Relaxed structures: Ag4Br3I

In Ag4Br3I, a fraction x of the Ag atoms was replaced by Na. Every composition used one cell of 8 atoms with 4 of these sites, and the atoms and the lattice relaxed.

Ag4Br3I (I-42m), relaxed in LDA (CP2K):
{"group": "I-42m", "cell": {"a": 6.165, "c": 12.333}, "sites": [["Ag", "8i", 0.242, 0.242, 0.6287], ["Br", "2b", 0, 0, 0.5], ["Br", "4d", 0, 0.5, 0.25], ["I", "2a", 0, 0, 0]]}

NaAg3Br3I (Cm), relaxed in PBEsol (our DFT code):
{"group": "Cm", "cell": {"a": 8.768, "b": 9.046, "c": 7.509, "beta": 123.17}, "sites": [["Ag", "2a", 0.3674, 0, 0.2445], ["Ag", "4b", 0.387, 0.2493, 0.7472], ["Br", "2a", 0.4746, 0, 0.9707], ["Br", "4b", 0.0195, 0.2671, 0.5022], ["I", "2a", 0.4951, 0.5, 0.9953], ["Na", "2a", 0.3499, 0.5, 0.2908]]}

Na2Ag2Br3I (C2), relaxed in PBEsol (our DFT code):
{"group": "C2", "cell": {"a": 14.098, "b": 6.505, "c": 6.342, "beta": 114.53}, "sites": [["Ag", "4c", 0.1252, 0.7461, 0.3666], ["Br", "2b", 0, 0.5224, 0.5], ["Br", "4c", 0.2487, 0.4802, 0.2784], ["I", "2a", 0, 0.9855, 0], ["Na", "4c", 0.1365, 0.2697, 0.8549]]}

Na3AgBr3I (Cm), relaxed in PBEsol (our DFT code):
{"group": "Cm", "cell": {"a": 9.398, "b": 9.269, "c": 7.84, "beta": 125.04}, "sites": [["Ag", "2a", 0.3788, 0, 0.253], ["Br", "2a", 0.4986, 0, 0.0142], ["Br", "4b", 0.0015, 0.2623, 0.4925], ["I", "2a", 0.0206, 0, 0.0124], ["Na", "2a", 0.3647, 0.5, 0.2643], ["Na", "4b", 0.3671, 0.2346, 0.7355]]}

Na4Br3I (I-42m), relaxed in PBEsol (our DFT code):
{"group": "I-42m", "cell": {"a": 6.716, "c": 13.099}, "sites": [["Br", "2b", 0, 0, 0.5], ["Br", "4d", 0, 0.5, 0.25], ["I", "2a", 0, 0, 0], ["Na", "8i", 0.2359, 0.2359, 0.6313]]}
